Relaxed structures: LiNbNCl

In LiNbNCl, every Nb atom was replaced by V or Ta. Each began in the structure of LiNbNCl, and the atoms and the lattice relaxed within its symmetry.

LiTaNCl (P-6m2), relaxed in PBEsol (VASP):
{"group": "P-6m2", "cell": {"a": 3.021, "c": 13.362}, "sites": [["Cl", "2h", "1/3", "2/3", 0.359], ["Li", "2i", "2/3", "1/3", 0.1873], ["N", "2g", 0, 0, 0.0958], ["Ta", "1e", "2/3", "1/3", 0], ["Ta", "1f", "2/3", "1/3", 0.5]]}

LiVNCl (P-6m2), held on the lattice of LiNbNCl, spin-polarized, relaxed in PBEsol (VASP):
{"group": "P-6m2", "cell": {"a": 3.033, "c": 13.166}, "sites": [["Cl", "2h", "1/3", "2/3", 0.3745], ["Li", "2i", "2/3", "1/3", 0.1804], ["N", "2g", 0, 0, 0.0896], ["V", "1e", "2/3", "1/3", 0], ["V", "1f", "2/3", "1/3", 0.5]]}
